Relaxed structures: VCl3

The amount of Mg in a sheet of VCl3 was varied, by putting it in place of one V atom in cells of 32 and 16 atoms. In each cell the atoms and the in-plane lattice relaxed.

A sheet of VCl3, spin-polarized, relaxed in PBEsol (Quantum ESPRESSO):
8
Lattice="5.9232 0 0 -2.9616 5.1296 0 0 0 15.7189" pbc="T T F"
Cl 3.841 0 6.51
Cl 1.041 1.803 6.51
Cl -1.92 3.326 6.51
V 2.962 1.71 7.859
V 0 3.42 7.859
Cl 2.082 0 9.209
Cl -1.041 1.803 9.209
Cl 1.92 3.326 9.209

A sheet of VCl3, spin-polarized, relaxed in PBE (SIESTA):
8
Lattice="6.1337 0 0 -3.0668 5.3119 0 0 0 15.7189" pbc="T T F"
Cl 3.907 0 6.491
Cl 1.114 1.929 6.491
Cl -1.953 3.383 6.491
V 3.067 1.771 7.859
V 0 3.541 7.859
Cl 2.227 0 9.228
Cl -1.114 1.929 9.228
Cl 1.953 3.383 9.228

Mg substituting for V in a sheet of VCl3, 12.5% Mg, spin-polarized, relaxed in PBEsol (Quantum ESPRESSO):
32
Lattice="12.1122 0 0 -6.0561 10.4895 0 0 0 15.7189" pbc="T T F"
Cl 9.877 0.005 6.516
Cl 0.991 1.941 6.477
Cl 7.17 1.927 6.524
Cl 4.213 3.416 6.477
Cl 10.164 3.361 6.534
Cl 0.802 5.246 6.524
Cl 6.913 5.251 6.534
Cl -1.937 7.122 6.534
Cl 4.15 7.178 6.516
Cl 1.113 8.551 6.516
Cl 7.168 8.561 6.524
Cl -2.176 10.378 6.477
Mg 3.028 1.748 7.859
V 9.084 1.765 7.859
V 0.007 3.492 7.859
V 6.049 3.492 7.859
V -0.014 6.985 7.859
V 6.071 6.985 7.859
V -3.028 8.75 7.859
V 3.028 8.741 7.859
Cl 8.292 0.005 9.203
Cl 5.065 1.941 9.242
Cl 10.998 1.927 9.195
Cl 1.843 3.416 9.242
Cl 8.004 3.361 9.185
Cl 5.254 5.246 9.195
Cl -0.856 5.251 9.185
Cl 7.993 7.122 9.185
Cl 1.906 7.178 9.203
Cl -1.112 8.561 9.195
Cl 4.943 8.551 9.203
Cl -3.88 10.378 9.242

Mg substituting for V in a sheet of VCl3, 12.5% Mg, spin-polarized, relaxed in PBE (SIESTA):
32
Lattice="12.3556 0 0 -6.1778 10.7002 0 0 0 15.7189" pbc="T T F"
Cl 10.065 0.005 6.492
Cl 1.017 1.984 6.453
Cl 7.317 1.98 6.496
Cl 10.377 3.413 6.51
Cl 4.299 3.478 6.453
Cl 0.804 5.347 6.496
Cl 7.034 5.357 6.51
Cl -1.966 7.28 6.51
Cl 4.239 7.332 6.492
Cl -5.032 8.723 6.496
Cl 1.141 8.714 6.492
Cl -2.227 10.588 6.453
Mg 3.089 1.783 7.859
V 9.267 1.805 7.859
V 0.022 3.554 7.859
V 6.156 3.554 7.859
V -0.019 7.122 7.859
V 6.197 7.122 7.859
V -3.089 8.942 7.859
V 3.089 8.917 7.859
Cl 8.469 0.005 9.226
Cl -1.139 1.98 9.222
Cl 8.157 3.413 9.208
Cl 5.374 5.347 9.222
Cl -0.856 5.357 9.208
Cl 1.939 7.332 9.226
Cl 8.144 7.28 9.208
Cl -1.145 8.723 9.222
Cl 5.037 8.714 9.226
Cl 5.161 1.984 9.266
Cl 1.879 3.478 9.266
Cl -3.951 10.588 9.266

Mg substituting for V in a sheet of VCl3, 25% Mg, spin-polarized, relaxed in PBEsol (Quantum ESPRESSO):
16
Lattice="-9.1596 5.2883 0 -3.0418 -5.2686 0 0 0 15.7189" pbc="T T F"
Cl -2.03 -3.294 6.48
Cl -4.991 -1.924 6.54
Cl -8.247 -0.091 6.514
Cl -2.288 0.012 6.523
Cl -4.982 1.938 6.537
Cl -7.941 3.426 6.474
V -3.034 -1.761 7.859
Mg -9.144 1.767 7.859
V -3.074 1.775 7.859
V -6.129 3.539 7.859
Cl -4.197 -3.293 9.196
Cl -7.211 -1.923 9.182
Cl -1.204 -1.864 9.239
Cl -9.98 -0.104 9.245
Cl -3.871 0.016 9.178
Cl -7.086 1.919 9.204

Mg substituting for V in a sheet of VCl3, 25% Mg, spin-polarized, relaxed in r2SCAN (VASP):
16
Lattice="-9.2746 5.3547 0 -3.0592 -5.2988 0 0 0 15.7189" pbc="T T F"
Cl -2.037 -3.364 6.487
Cl -5.039 -1.952 6.507
Cl -8.342 -0.07 6.526
Cl -2.338 0.002 6.478
Cl -5.063 1.97 6.511
Cl -8.05 3.456 6.475
V -3.028 -1.784 7.859
Mg -9.273 1.822 7.859
V -3.13 1.807 7.859
V -6.209 3.585 7.859
Cl -4.23 -3.275 9.24
Cl -7.297 -1.899 9.208
Cl -1.165 -1.853 9.232
Cl -10.077 -0.055 9.244
Cl -3.889 0.041 9.212
Cl -7.169 1.961 9.193

Mg substituting for V in a sheet of VCl3, 25% Mg, spin-polarized, relaxed in PBE (SIESTA):
16
Lattice="-9.3273 5.3851 0 -3.0932 -5.3576 0 0 0 15.7189" pbc="T T F"
Cl -8.081 3.488 6.447
Cl -2.065 -3.352 6.458
Cl -5.079 -1.962 6.515
Cl -8.398 -0.087 6.496
Cl -2.333 0.009 6.497
Cl -5.072 1.977 6.511
V -3.077 -1.795 7.859
Mg -9.311 1.804 7.859
V -3.137 1.811 7.859
V -6.252 3.61 7.859
Cl -4.268 -3.341 9.222
Cl -7.342 -1.954 9.208
Cl -3.934 0.022 9.204
Cl -7.217 1.959 9.223
Cl -1.223 -1.893 9.261
Cl -10.155 -0.104 9.272
